Crystal record: Zn3S2Te (P63mc)

The starting structure is that of ZnS (P6_3mc), with 1/3 of the S replaced by Te in one ordered arrangement.

Method
We optimised the atoms and lattice with plane-wave r2SCAN in our DFT code, keeping the symmetry. We then ran the hybrid HSE06 (our DFT code) on the result.

Computing times, on virtual CPUs of a shared AMD EPYC server
Method | k-points | One run
r2SCAN (our DFT code) | 8×8×2 | 81 s on 1 CPU
LAK (VASP) | 8×8×2 | not given
TASK (GPAW) | 8×8×2 | not given
HSE06 (our DFT code) | 4×4×1 | 77 s on 1 CPU
r2SCANh (our DFT code) | 4×4×1 | 91 s on 1 CPU
HSE06 (VASP) | 4×4×1 | not given
One run is the wall time to compute the 12-atom cell from scratch, at fixed geometry with those k-points, plus any analysis of its bands, orbitals and charges, which differs between methods.

Spin-orbit coupling is left out of the properties listed below, though the crystal holds Te. The formation energy's elemental references include the S8 molecule. For the thermal conductivity, force constants were fitted to randomly displaced supercells, with k-meshes of their own, for the phonons' Boltzmann equation with three-phonon, four-phonon and isotope scattering. The crystal is perfect, ordered and at its 0 K volume, and conduction and scattering by electrons are left out. With r2SCAN or PBEsol, half of about 90 measured crystals came within a fifth and nine in ten within a factor of 2, not counting the softest and most anharmonic, for which no value is given. A random alloy can conduct several times less than an ordered one, and tens of times less if its masses differ widely. A learned potential lacks long-range dipole forces, and is typically 10 to 25% from DFT.

Structure
The crystal is hexagonal (P63mc). Its primitive cell in extended XYZ format, in Å:
12
Lattice="3.984 0 0 -1.992 3.4502 0 0 0 19.569" pbc="T T T"
S 0 2.3 18.644
S 1.992 1.15 8.859
S 1.992 1.15 15.614
S 0 2.3 5.829
Zn 0 2.3 16.304
Zn 1.992 1.15 6.519
Zn 1.992 1.15 13.3
Zn 0 2.3 3.515
Zn 0 0 9.557
Zn 0 0 19.341
Te 0 0 12.196
Te 0 0 2.412

Stability
At 0 K, r2SCAN finds no imaginary vibration at the zone centre.

Properties
Method | Band gap (eV) | Formation energy (eV/atom) | Volume per atom (Å³) | Mean lattice thermal conductivity at 300 K (W/(m K))
r2SCAN | 0.75 | −0.778 | 22.42 | 9.21
HSE06 | 1.25 | n/a | n/a | n/a

In r2SCAN the gap is direct; the valence edge is mainly Te p; the conduction edge is mainly Zn s and S s. LDA in the program GPAW disagrees on the band gap, giving 0.10 eV. PBEsol in our DFT code disagrees on the band gap, giving 0.23 eV.